Relaxed structures: RhAl3

Films of RhAl3 with (11-20) faces were cut to different thicknesses. Each has the bulk's composition, and bare surfaces. The in-plane lattice was held at the bulk's, and all atoms relaxed.

RhAl3 (P63/mmc), relaxed in r2SCAN+D3(BJ):
{"group": "P6_3/mmc", "cell": {"a": 4.236, "c": 7.703}, "sites": [["Al", "2b", 0, 0, 0.25], ["Al", "4f", "1/3", "2/3", 0.5789], ["Rh", "2c", "1/3", "2/3", 0.25]]}

The (11-20) surface of RhAl3 (P63/mmc), 4.3 Å film, relaxed in r2SCAN:
16
Lattice="7.7435 0 0 0 7.3705 0 0 0 15.1262" pbc="T T F"
Al 5.808 3.532 6.317
Al 1.936 3.839 6.317
Al 0.597 1.208 6.533
Al 3.275 1.208 6.533
Al 4.469 6.162 6.533
Al 7.147 6.162 6.533
Rh 5.808 1.086 6.694
Rh 1.936 6.284 6.694
Rh 1.936 2.599 8.432
Rh 5.808 4.772 8.432
Al 4.469 2.477 8.593
Al 7.147 2.477 8.593
Al 0.597 4.894 8.593
Al 3.275 4.894 8.593
Al 1.936 0.153 8.809
Al 5.808 7.217 8.809

The (11-20) surface of RhAl3 (P63/mmc), 4.3 Å film, relaxed in PBEsol:
16
Lattice="7.7235 0 0 0 7.3654 0 0 0 15.1262" pbc="T T F"
Al 5.793 3.507 6.297
Al 1.931 3.858 6.297
Al 0.591 1.213 6.53
Al 3.27 1.213 6.53
Al 4.453 6.152 6.53
Al 7.132 6.152 6.53
Rh 5.793 1.069 6.712
Rh 1.931 6.296 6.712
Rh 1.931 2.613 8.414
Rh 5.793 4.752 8.414
Al 4.453 2.47 8.596
Al 7.132 2.47 8.596
Al 0.591 4.896 8.596
Al 3.27 4.896 8.596
Al 1.931 0.176 8.83
Al 5.793 7.19 8.83

The (11-20) surface of RhAl3 (P63/mmc), 4.3 Å film, relaxed in r2SCAN+D3(BJ):
16
Lattice="7.7034 0 0 0 7.3376 0 0 0 15.1262" pbc="T T F"
Al 5.778 3.518 6.318
Al 1.926 3.819 6.318
Al 0.595 1.211 6.524
Al 3.257 1.211 6.524
Al 4.446 6.127 6.524
Al 7.109 6.127 6.524
Rh 5.778 1.079 6.684
Rh 1.926 6.259 6.684
Rh 1.926 2.59 8.442
Rh 5.778 4.747 8.442
Al 4.446 2.458 8.602
Al 7.109 2.458 8.602
Al 0.595 4.88 8.602
Al 3.257 4.88 8.602
Al 1.926 0.15 8.808
Al 5.778 7.187 8.808

The (11-20) surface of RhAl3 (P63/mmc), 6.4 Å film, relaxed in r2SCAN:
24
Lattice="7.7435 0 0 0 7.3705 0 0 0 17.2524" pbc="T T F"
Al 0.595 1.229 6.44
Al 3.277 1.229 6.44
Al 5.808 3.57 6.405
Al 1.936 3.8 6.405
Al 4.467 6.142 6.44
Al 7.149 6.142 6.44
Rh 5.808 1.115 6.635
Rh 1.936 6.255 6.635
Al 1.936 0.145 8.626
Al 4.477 2.414 8.626
Al 7.139 2.414 8.626
Rh 1.936 2.62 8.626
Rh 5.808 4.751 8.626
Al 0.605 4.956 8.626
Al 3.267 4.956 8.626
Al 5.808 7.225 8.626
Rh 5.808 1.115 10.617
Rh 1.936 6.255 10.617
Al 0.595 1.229 10.813
Al 3.277 1.229 10.813
Al 5.808 3.57 10.847
Al 1.936 3.8 10.847
Al 4.467 6.142 10.813
Al 7.149 6.142 10.813

The (11-20) surface of RhAl3 (P63/mmc), 6.4 Å film, relaxed in PBEsol:
24
Lattice="7.7235 0 0 0 7.3654 0 0 0 17.2524" pbc="T T F"
Al 0.587 1.235 6.428
Al 3.274 1.235 6.428
Al 5.793 3.559 6.396
Al 1.931 3.807 6.396
Al 4.449 6.13 6.428
Al 7.136 6.13 6.428
Rh 5.793 1.1 6.634
Rh 1.931 6.265 6.634
Al 1.931 0.165 8.626
Al 4.461 2.404 8.626
Al 7.125 2.404 8.626
Rh 1.931 2.641 8.626
Rh 5.793 4.725 8.626
Al 0.599 4.962 8.626
Al 3.263 4.962 8.626
Al 5.793 7.201 8.626
Rh 5.793 1.1 10.618
Rh 1.931 6.265 10.618
Al 0.587 1.235 10.824
Al 3.274 1.235 10.824
Al 4.449 6.13 10.824
Al 7.136 6.13 10.824
Al 5.793 3.559 10.856
Al 1.931 3.807 10.856

The (11-20) surface of RhAl3 (P63/mmc), 6.4 Å film, relaxed in r2SCAN+D3(BJ):
24
Lattice="7.7034 0 0 0 7.3376 0 0 0 17.2524" pbc="T T F"
Al 0.592 1.23 6.439
Al 3.26 1.23 6.439
Al 5.778 3.554 6.401
Al 1.926 3.783 6.401
Al 4.444 6.108 6.439
Al 7.112 6.108 6.439
Rh 5.778 1.106 6.634
Rh 1.926 6.232 6.634
Al 1.926 0.147 8.626
Al 4.453 2.403 8.626
Al 7.102 2.403 8.626
Rh 1.926 2.611 8.626
Rh 5.778 4.727 8.626
Al 0.601 4.935 8.626
Al 3.25 4.935 8.626
Al 5.778 7.191 8.626
Rh 5.778 1.106 10.619
Rh 1.926 6.232 10.619
Al 0.592 1.23 10.814
Al 3.26 1.23 10.814
Al 4.444 6.108 10.814
Al 7.112 6.108 10.814
Al 5.778 3.554 10.852
Al 1.926 3.783 10.852

The (11-20) surface of RhAl3 (P63/mmc), 8.5 Å film, relaxed in r2SCAN:
32
Lattice="7.7435 0 0 0 7.3705 0 0 0 19.3786" pbc="T T F"
Al 0.618 1.216 6.422
Al 3.254 1.216 6.422
Al 5.808 3.624 6.396
Al 1.936 3.747 6.396
Al 4.49 6.155 6.422
Al 7.126 6.155 6.422
Rh 5.808 1.154 6.641
Rh 1.936 6.216 6.641
Al 1.936 0.114 8.642
Al 4.47 2.423 8.579
Al 7.145 2.423 8.579
Al 0.598 4.948 8.579
Al 3.273 4.948 8.579
Al 5.808 7.257 8.642
Rh 1.936 2.569 8.672
Rh 5.808 4.802 8.672
Rh 5.808 1.116 10.707
Al 5.808 3.571 10.737
Al 1.936 3.799 10.737
Rh 1.936 6.254 10.707
Al 0.598 1.262 10.799
Al 3.273 1.262 10.799
Al 4.47 6.108 10.799
Al 7.145 6.108 10.799
Rh 1.936 2.531 12.737
Rh 5.808 4.84 12.737
Al 1.936 0.061 12.983
Al 4.49 2.469 12.956
Al 7.126 2.469 12.956
Al 0.618 4.901 12.956
Al 3.254 4.901 12.956
Al 5.808 7.309 12.983

The (11-20) surface of RhAl3 (P63/mmc), 8.5 Å film, relaxed in PBEsol:
32
Lattice="7.7235 0 0 0 7.3654 0 0 0 19.3786" pbc="T T F"
Al 0.609 1.222 6.412
Al 3.253 1.222 6.412
Al 5.793 3.608 6.38
Al 1.931 3.757 6.38
Al 4.47 6.143 6.412
Al 7.115 6.143 6.412
Rh 5.793 1.137 6.644
Rh 1.931 6.228 6.644
Al 1.931 0.133 8.645
Al 4.454 2.414 8.576
Al 7.132 2.414 8.576
Al 0.592 4.951 8.576
Al 3.27 4.951 8.576
Al 5.793 7.232 8.645
Rh 1.931 2.591 8.664
Rh 5.793 4.775 8.664
Rh 5.793 1.092 10.714
Al 5.793 3.55 10.734
Al 1.931 3.816 10.734
Rh 1.931 6.273 10.714
Al 0.592 1.268 10.803
Al 3.27 1.268 10.803
Al 4.454 6.097 10.803
Al 7.132 6.097 10.803
Rh 1.931 2.546 12.734
Rh 5.793 4.82 12.734
Al 1.931 0.075 12.999
Al 4.47 2.461 12.966
Al 7.115 2.461 12.966
Al 0.609 4.905 12.966
Al 3.253 4.905 12.966
Al 5.793 7.291 12.999

The (11-20) surface of RhAl3 (P63/mmc), 8.5 Å film, relaxed in r2SCAN+D3(BJ):
32
Lattice="7.7034 0 0 0 7.3376 0 0 0 19.3786" pbc="T T F"
Al 0.614 1.216 6.425
Al 3.238 1.216 6.425
Al 5.778 3.606 6.396
Al 1.926 3.731 6.396
Al 4.465 6.122 6.425
Al 7.09 6.122 6.425
Rh 5.778 1.145 6.642
Rh 1.926 6.193 6.642
Al 1.926 0.115 8.642
Al 4.447 2.411 8.583
Al 7.108 2.411 8.583
Al 0.596 4.927 8.583
Al 3.256 4.927 8.583
Al 5.778 7.223 8.642
Rh 1.926 2.56 8.675
Rh 5.778 4.777 8.675
Rh 5.778 1.109 10.704
Al 5.778 3.554 10.737
Al 1.926 3.784 10.737
Rh 1.926 6.229 10.704
Al 0.596 1.258 10.796
Al 3.256 1.258 10.796
Al 4.447 6.08 10.796
Al 7.108 6.08 10.796
Rh 1.926 2.524 12.737
Rh 5.778 4.814 12.737
Al 1.926 0.063 12.982
Al 4.465 2.453 12.953
Al 7.09 2.453 12.953
Al 0.614 4.885 12.953
Al 3.238 4.885 12.953
Al 5.778 7.275 12.982

The (11-20) surface of RhAl3 (P63/mmc), 10.6 Å film, relaxed in r2SCAN:
40
Lattice="7.7435 0 0 0 7.3705 0 0 0 21.5048" pbc="T T F"
Al 0.621 1.211 6.407
Al 3.251 1.211 6.407
Al 5.808 3.638 6.368
Al 1.936 3.733 6.368
Al 4.492 6.16 6.407
Al 7.123 6.16 6.407
Rh 5.808 1.163 6.649
Rh 1.936 6.208 6.649
Al 1.936 0.098 8.646
Al 4.476 2.439 8.551
Al 7.14 2.439 8.551
Al 0.604 4.931 8.551
Al 3.268 4.931 8.551
Al 5.808 7.273 8.646
Rh 1.936 2.557 8.679
Rh 5.808 4.813 8.679
Rh 5.808 1.146 10.752
Al 0.597 1.284 10.752
Al 3.274 1.284 10.752
Al 5.808 3.589 10.752
Al 1.936 3.782 10.752
Al 4.469 6.086 10.752
Al 7.146 6.086 10.752
Rh 1.936 6.225 10.752
Rh 1.936 2.557 12.826
Rh 5.808 4.813 12.826
Al 1.936 0.098 12.858
Al 5.808 7.273 12.858
Al 4.476 2.439 12.954
Al 7.14 2.439 12.954
Al 0.604 4.931 12.954
Al 3.268 4.931 12.954
Rh 5.808 1.163 14.856
Rh 1.936 6.208 14.856
Al 0.621 1.211 15.097
Al 3.251 1.211 15.097
Al 5.808 3.638 15.137
Al 1.936 3.733 15.137
Al 4.492 6.16 15.097
Al 7.123 6.16 15.097

The (11-20) surface of RhAl3 (P63/mmc), 10.6 Å film, relaxed in PBEsol:
40
Lattice="7.7235 0 0 0 7.3654 0 0 0 21.5048" pbc="T T F"
Al 0.612 1.216 6.398
Al 3.25 1.216 6.398
Al 5.793 3.626 6.356
Al 1.931 3.74 6.356
Al 4.474 6.15 6.398
Al 7.111 6.15 6.398
Rh 5.793 1.149 6.649
Rh 1.931 6.216 6.649
Al 4.46 2.433 8.547
Al 7.126 2.433 8.547
Al 0.598 4.933 8.547
Al 3.264 4.933 8.547
Al 1.931 0.112 8.647
Al 5.793 7.253 8.647
Rh 1.931 2.574 8.677
Rh 5.793 4.791 8.677
Rh 5.793 1.129 10.752
Al 0.59 1.29 10.752
Al 3.272 1.29 10.752
Al 5.793 3.572 10.752
Al 1.931 3.794 10.752
Al 4.452 6.076 10.752
Al 7.133 6.076 10.752
Rh 1.931 6.236 10.752
Rh 1.931 2.574 12.828
Rh 5.793 4.791 12.828
Al 1.931 0.112 12.858
Al 5.793 7.253 12.858
Al 4.46 2.433 12.958
Al 7.126 2.433 12.958
Al 0.598 4.933 12.958
Al 3.264 4.933 12.958
Rh 5.793 1.149 14.856
Rh 1.931 6.216 14.856
Al 0.612 1.216 15.107
Al 3.25 1.216 15.107
Al 5.793 3.626 15.149
Al 1.931 3.74 15.149
Al 4.474 6.15 15.107
Al 7.111 6.15 15.107

The (11-20) surface of RhAl3 (P63/mmc), 10.6 Å film, relaxed in r2SCAN+D3(BJ):
40
Lattice="7.7034 0 0 0 7.3376 0 0 0 21.5048" pbc="T T F"
Al 0.616 1.21 6.416
Al 3.235 1.21 6.416
Al 5.778 3.62 6.374
Al 1.926 3.718 6.374
Al 4.468 6.127 6.416
Al 7.087 6.127 6.416
Rh 5.778 1.154 6.654
Rh 1.926 6.183 6.654
Al 4.453 2.427 8.56
Al 7.103 2.427 8.56
Al 0.601 4.91 8.56
Al 3.251 4.91 8.56
Al 1.926 0.098 8.651
Rh 1.926 2.547 8.684
Rh 5.778 4.79 8.684
Al 5.778 7.24 8.651
Rh 5.778 1.14 10.752
Al 0.595 1.278 10.752
Al 3.257 1.278 10.752
Al 5.778 3.573 10.752
Al 1.926 3.764 10.752
Al 4.446 6.059 10.752
Al 7.109 6.059 10.752
Rh 1.926 6.198 10.752
Rh 1.926 2.547 12.821
Rh 5.778 4.79 12.821
Al 1.926 0.098 12.854
Al 4.453 2.427 12.945
Al 7.103 2.427 12.945
Al 0.601 4.91 12.945
Al 3.251 4.91 12.945
Al 5.778 7.24 12.854
Rh 5.778 1.154 14.851
Rh 1.926 6.183 14.851
Al 0.616 1.21 15.089
Al 3.235 1.21 15.089
Al 5.778 3.62 15.131
Al 1.926 3.718 15.131
Al 4.468 6.127 15.089
Al 7.087 6.127 15.089
